Relaxed structures: CsLi2Br3

In CsLi2Br3, every Br atom was replaced by Cl or I. Each began in the structure of CsLi2Br3, and the atoms and the lattice relaxed within its symmetry.

CsLi2Br3 (P-4m2), relaxed in PBEsol (our DFT code):
{"group": "P-4m2", "cell": {"a": 4.193, "c": 9.886}, "sites": [["Br", "1d", 0, 0, 0.5], ["Br", "2f", 0.5, 0.5, 0.2106], ["Cs", "1a", 0, 0, 0], ["Li", "2g", 0, 0.5, 0.3595]]}

CsLi2Br3 (P-4m2), relaxed in r2SCAN (our DFT code):
{"group": "P-4m2", "cell": {"a": 4.246, "c": 9.992}, "sites": [["Br", "1d", 0, 0, 0.5], ["Br", "2f", 0.5, 0.5, 0.2138], ["Cs", "1a", 0, 0, 0], ["Li", "2g", 0, 0.5, 0.3613]]}

CsLi2Br3 (P-4m2), relaxed in LDA (Quantum ESPRESSO):
{"group": "P-4m2", "cell": {"a": 4.093, "c": 9.686}, "sites": [["Br", "1d", 0, 0, 0.5], ["Br", "2f", 0.5, 0.5, 0.2104], ["Cs", "1a", 0, 0, 0], ["Li", "2g", 0, 0.5, 0.359]]}

CsLi2Br3 (P-4m2), relaxed in r2SCAN+SOC (our DFT code):
{"group": "P-4m2", "cell": {"a": 4.247, "c": 9.991}, "sites": [["Br", "1d", 0, 0, 0.5], ["Br", "2f", 0.5, 0.5, 0.2138], ["Cs", "1a", 0, 0, 0], ["Li", "2g", 0, 0.5, 0.3612]]}

CsLi2Br3 (P-4m2), relaxed in r2SCAN-L (VASP):
{"group": "P-4m2", "cell": {"a": 4.195, "c": 9.979}, "sites": [["Br", "1d", 0, 0, 0.5], ["Br", "2f", 0.5, 0.5, 0.2143], ["Cs", "1a", 0, 0, 0], ["Li", "2g", 0, 0.5, 0.3615]]}

CsLi2Br3 (P-4m2), relaxed in AM05 (SIESTA):
{"group": "P-4m2", "cell": {"a": 4.28, "c": 10.129}, "sites": [["Br", "1d", 0, 0, 0.5], ["Br", "2f", 0.5, 0.5, 0.2058], ["Cs", "1a", 0, 0, 0], ["Li", "2g", 0, 0.5, 0.3581]]}

CsLi2Cl3 (P-4m2), relaxed in PBEsol (our DFT code):
{"group": "P-4m2", "cell": {"a": 3.985, "c": 9.277}, "sites": [["Cl", "1d", 0, 0, 0.5], ["Cl", "2f", 0.5, 0.5, 0.2169], ["Cs", "1a", 0, 0, 0], ["Li", "2g", 0, 0.5, 0.3635]]}

CsLi2Cl3 (P-4m2), relaxed in r2SCAN (our DFT code):
{"group": "P-4m2", "cell": {"a": 4.033, "c": 9.34}, "sites": [["Cl", "1d", 0, 0, 0.5], ["Cl", "2f", 0.5, 0.5, 0.2205], ["Cs", "1a", 0, 0, 0], ["Li", "2g", 0, 0.5, 0.3657]]}

CsLi2Cl3 (P-4m2), relaxed in LDA (Quantum ESPRESSO):
{"group": "P-4m2", "cell": {"a": 3.892, "c": 9.074}, "sites": [["Cl", "1d", 0, 0, 0.5], ["Cl", "2f", 0.5, 0.5, 0.2171], ["Cs", "1a", 0, 0, 0], ["Li", "2g", 0, 0.5, 0.3633]]}

CsLi2Cl3 (P-4m2), relaxed in r2SCAN+SOC (our DFT code):
{"group": "P-4m2", "cell": {"a": 4.032, "c": 9.342}, "sites": [["Cl", "1d", 0, 0, 0.5], ["Cl", "2f", 0.5, 0.5, 0.2205], ["Cs", "1a", 0, 0, 0], ["Li", "2g", 0, 0.5, 0.3656]]}

CsLi2Cl3 (P-4m2), relaxed in r2SCAN-L (VASP):
{"group": "P-4m2", "cell": {"a": 4.005, "c": 9.168}, "sites": [["Cl", "1d", 0, 0, 0.5], ["Cl", "2f", 0.5, 0.5, 0.2233], ["Cs", "1a", 0, 0, 0], ["Li", "2g", 0, 0.5, 0.3691]]}

CsLi2Cl3 (P-4m2), relaxed in AM05 (SIESTA):
{"group": "P-4m2", "cell": {"a": 4.064, "c": 9.491}, "sites": [["Cl", "1d", 0, 0, 0.5], ["Cl", "2f", 0.5, 0.5, 0.2119], ["Cs", "1a", 0, 0, 0], ["Li", "2g", 0, 0.5, 0.3615]]}

CsLi2I3 (P-4m2), relaxed in HSE06 (our DFT code):
{"group": "P-4m2", "cell": {"a": 4.595, "c": 10.884}, "sites": [["Cs", "1a", 0, 0, 0], ["I", "1d", 0, 0, 0.5], ["I", "2f", 0.5, 0.5, 0.2079], ["Li", "2g", 0, 0.5, 0.3574]]}

CsLi2I3 (P-4m2), relaxed in PBEsol (our DFT code):
{"group": "P-4m2", "cell": {"a": 4.508, "c": 10.724}, "sites": [["Cs", "1a", 0, 0, 0], ["I", "1d", 0, 0, 0.5], ["I", "2f", 0.5, 0.5, 0.2041], ["Li", "2g", 0, 0.5, 0.3552]]}

CsLi2I3 (P-4m2), relaxed in r2SCAN (our DFT code):
{"group": "P-4m2", "cell": {"a": 4.585, "c": 10.896}, "sites": [["Cs", "1a", 0, 0, 0], ["I", "1d", 0, 0, 0.5], ["I", "2f", 0.5, 0.5, 0.2068], ["Li", "2g", 0, 0.5, 0.3567]]}

CsLi2I3 (P-4m2), relaxed in r2SCAN+SOC (our DFT code):
{"group": "P-4m2", "cell": {"a": 4.586, "c": 10.897}, "sites": [["Cs", "1a", 0, 0, 0], ["I", "1d", 0, 0, 0.5], ["I", "2f", 0.5, 0.5, 0.2068], ["Li", "2g", 0, 0.5, 0.3567]]}

CsLi2I3 (P-4m2), relaxed in AM05 (SIESTA):
{"group": "P-4m2", "cell": {"a": 4.611, "c": 11.006}, "sites": [["Cs", "1a", 0, 0, 0], ["I", "1d", 0, 0, 0.5], ["I", "2f", 0.5, 0.5, 0.1999], ["Li", "2g", 0, 0.5, 0.3545]]}

CsLi2Cl3 (P-4m2), held on the lattice of CsLi2Br3, relaxed in HSE06 (our DFT code):
{"group": "P-4m2", "cell": {"a": 4.265, "c": 10.011}, "sites": [["Cl", "1d", 0, 0, 0.5], ["Cl", "2f", 0.5, 0.5, 0.2214], ["Cs", "1a", 0, 0, 0], ["Li", "2g", 0, 0.5, 0.367]]}

CsLi2Cl3 (P-4m2), held on the lattice of CsLi2Br3, relaxed in PBEsol (our DFT code):
{"group": "P-4m2", "cell": {"a": 4.193, "c": 9.886}, "sites": [["Cl", "1d", 0, 0, 0.5], ["Cl", "2f", 0.5, 0.5, 0.2169], ["Cs", "1a", 0, 0, 0], ["Li", "2g", 0, 0.5, 0.364]]}

CsLi2Cl3 (P-4m2), held on the lattice of CsLi2Br3, relaxed in r2SCAN (our DFT code):
{"group": "P-4m2", "cell": {"a": 4.247, "c": 9.99}, "sites": [["Cl", "1d", 0, 0, 0.5], ["Cl", "2f", 0.5, 0.5, 0.22], ["Cs", "1a", 0, 0, 0], ["Li", "2g", 0, 0.5, 0.3659]]}

CsLi2Cl3 (P-4m2), held on the lattice of CsLi2Br3, relaxed in r2SCAN+SOC (our DFT code):
{"group": "P-4m2", "cell": {"a": 4.247, "c": 9.991}, "sites": [["Cl", "1d", 0, 0, 0.5], ["Cl", "2f", 0.5, 0.5, 0.22], ["Cs", "1a", 0, 0, 0], ["Li", "2g", 0, 0.5, 0.3659]]}

CsLi2Cl3 (P-4m2), held on the lattice of CsLi2Br3, relaxed in AM05 (SIESTA):
{"group": "P-4m2", "cell": {"a": 4.28, "c": 10.129}, "sites": [["Cl", "1d", 0, 0, 0.5], ["Cl", "2f", 0.5, 0.5, 0.2111], ["Cs", "1a", 0, 0, 0], ["Li", "2g", 0, 0.5, 0.3616]]}
